Relaxed structures: TeO2

In TeO2, one Te atom in 8 was replaced by Be, Y or Rh. All runs used one cell of 24 atoms, in which the atoms and the lattice relaxed.

TeO2 (P212121), relaxed in CAM-B3LYP:
{"group": "P2_12_12_1", "cell": {"a": 4.532, "b": 4.955, "c": 8.918}, "sites": [["O", "4a", 0.1538, 0.2614, 0.2298], ["O", "4a", 0.2298, 0.3553, 0.5382], ["Te", "4a", 0.1082, 0.044, 0.396]]}

Be substituting for Te in TeO2 (P212121), 1 in 8, relaxed in r2SCAN (doubtful):
24
Lattice="-4.3045 5.1662 0.0416 -4.5278 -5.3574 -0.0041 4.3783 0.1347 8.3151" pbc="T T T"
O -3.096 -1.689 0.55
Te -4.871 3.204 0.637
O -4.497 -3.734 1.648
Te -4.587 -1.886 1.704
O -0.49 -1 2.138
O -3.982 0.577 2.305
Be -0.199 0.454 2.769
O -3.378 -1.792 3.317
O 1.167 0.324 3.641
O -1.535 0.787 3.739
Te -3.284 0.066 3.944
Te -2.053 -3.918 4.29
O -5.129 -0.239 4.615
O -3.614 1.764 4.898
Te -1.999 2.773 5.143
O -2.695 -0.786 5.634
O 1.11 -1.229 6.139
O 1.931 1.445 6.096
O -1.37 1.793 6.581
Te -2.624 -0.002 7.396
Te 1.352 0.073 7.492
O 3.255 -0.423 7.679
O -0.933 -0.568 7.869
O 1.286 3.656 8.285

Be substituting for Te in TeO2 (P212121), 1 in 8, relaxed in PBEsol:
24
Lattice="-4.2173 5.0185 0.139 -4.533 -5.2845 -0.0799 4.3146 0.3087 8.2928" pbc="T T T"
O -3.041 -1.569 0.586
Te -4.865 3.074 0.733
O -4.481 -3.658 1.513
Te -4.601 -1.799 1.675
O -0.52 -0.991 2.151
O -4.042 0.592 2.369
Be -0.184 0.475 2.725
O -3.323 -1.785 3.33
O 1.215 0.308 3.553
O -1.51 0.861 3.708
Te -3.233 0.069 3.982
Te -2.033 -3.792 4.104
O -5.055 -0.282 4.718
O -3.604 1.763 4.957
Te -1.988 2.819 5.175
O -2.562 -0.752 5.661
O 1.861 1.609 5.969
O 1.004 -1.084 6.121
O -1.344 1.834 6.633
Te -2.671 0.079 7.405
Te 1.295 0.298 7.403
O 3.207 -0.194 7.626
O -0.963 -0.442 7.988
O 1.273 3.654 8.371

Be substituting for Te in TeO2 (P212121), 1 in 8, relaxed in CAM-B3LYP:
24
Lattice="-4.3615 5.3431 -0.0178 -4.5125 -5.4784 0.043 4.4125 0.0232 8.412" pbc="T T T"
O -3.118 -1.758 0.558
Te -4.872 3.4 0.56
O -4.418 -3.807 1.826
Te -4.52 -1.98 1.78
O -0.425 -0.963 2.089
O -3.984 0.55 2.33
Be -0.196 0.445 2.83
O -3.358 -1.779 3.349
O 1.127 0.277 3.757
O -1.561 0.753 3.76
Te -3.301 0.073 3.961
Te -2.066 -4.137 4.465
O -5.161 -0.232 4.601
O -3.625 1.772 4.898
Te -2.054 2.797 5.199
O -2.756 -0.753 5.663
O 1.155 -1.378 6.245
O 1.947 1.263 6.217
O -1.427 1.828 6.613
Te -2.594 -0.045 7.435
Te 1.355 -0.097 7.609
O 3.25 -0.569 7.79
O -0.917 -0.604 7.85
O 1.267 3.756 8.248

Be substituting for Te in TeO2 (P212121), 1 in 8, relaxed in HSE06:
24
Lattice="-4.3274 5.3286 -0.0592 -4.5144 -5.4948 0.0409 4.4383 0.0066 8.4155" pbc="T T T"
O -3.087 -1.772 0.537
Te -4.842 3.409 0.492
O -4.386 -3.799 1.821
Te -4.478 -1.96 1.791
O -0.495 -0.931 2.065
O -3.942 0.464 2.318
Be -0.174 0.461 2.801
O -3.285 -1.829 3.359
O 1.157 0.212 3.705
O -1.533 0.78 3.772
Te -3.261 0.024 3.97
Te -2.057 -4.202 4.434
O -5.117 -0.314 4.595
O -3.625 1.732 4.875
Te -2.02 2.731 5.144
O -2.688 -0.783 5.666
O 1.146 -1.414 6.235
O 1.91 1.252 6.18
O -1.397 1.767 6.577
Te -2.542 -0.031 7.428
Te 1.374 -0.125 7.59
O 3.292 -0.591 7.725
O -0.859 -0.587 7.875
O -3.165 -1.732 8.285

Y substituting for Te in TeO2 (P212121), 1 in 8, relaxed in r2SCAN:
24
Lattice="-4.3156 6.0947 -0.1714 -3.8277 -5.7505 0.2225 4.0266 -0.4582 7.7959" pbc="T T T"
O -3.157 -1.901 0.791
Te -1.347 -2.475 0.918
O -6.712 -0.953 0.988
Te -4.867 -3.043 1.272
O -3.714 -4.486 1.485
O -2.785 1.606 1.726
O -0.955 -1.6 2.501
Y 0.794 -0.182 2.844
O -4.822 -2.242 3.035
Te -3.045 0.505 3.239
O -5.13 1.107 3.22
O -1.141 0.791 3.792
O -2.824 -3.809 4.091
Te -0.632 2.572 4.624
O -3.241 1.804 4.669
Te -0.889 -3.606 4.795
O 0.973 -0.934 4.94
O -3.161 -1.727 5.561
O -1.286 -4.633 6.313
O -0.265 1.543 6.307
Te 0.684 -0.138 6.575
O -1.052 -1.035 6.742
Te -2.997 -0.584 7.123
O -1.17 4.457 7.23

Y substituting for Te in TeO2 (P212121), 1 in 8, relaxed in PBEsol:
24
Lattice="-4.0802 5.5929 -0.0901 -3.9356 -5.5034 0.0404 4.0586 -0.1405 7.7125" pbc="T T T"
O -3.005 -1.827 0.56
Te -5.129 3.256 0.732
O -3.096 4.08 0.69
Te -4.779 -2.875 0.965
O -3.586 -4.32 1.311
O -2.597 1.366 1.521
O -0.967 -1.502 2.522
O -4.984 -1.991 2.676
Y 0.938 -0.195 2.909
Te -2.892 0.353 3.129
O -4.982 0.966 3.103
O -1.009 0.76 3.738
O -2.906 -3.537 3.866
O -3.103 1.74 4.512
Te -1.025 -3.179 4.571
Te -0.659 2.552 4.591
O 0.967 -0.896 5.041
O -2.962 -1.44 5.32
O -1.365 -4.219 6.149
O -0.268 1.562 6.285
Te 0.865 -0.042 6.696
Te -2.92 -0.355 6.889
O 3.064 -1.099 7.155
O -0.942 -0.868 7.155

Y substituting for Te in TeO2 (P212121), 1 in 8, relaxed in HSE06:
24
Lattice="-4.5187 6.625 -0.2895 -3.7005 -6.0356 0.2906 4.1149 -0.7201 7.818" pbc="T T T"
O -3.15 -2.096 0.748
O -3.183 5.245 0.666
Te -1.3 -2.461 0.925
Te -4.737 -3.238 1.358
O -3.607 -4.687 1.498
O -2.783 1.667 1.726
O -1.062 -1.445 2.436
Y 0.728 -0.135 2.792
O -4.608 -2.504 3.14
Te -3.083 0.627 3.239
O -5.171 1.248 3.2
O -1.174 0.86 3.776
O -2.649 -4.109 4.153
O -3.258 1.963 4.615
Te -0.557 2.573 4.608
Te -0.691 -3.993 4.85
O 0.883 -0.908 4.867
O -3.025 -2.039 5.653
O -0.255 1.509 6.272
O -1.13 -4.95 6.369
Te 0.668 -0.176 6.527
O -1.012 -1.074 6.849
Te -2.977 -0.75 7.089
O -1.301 4.642 7.053
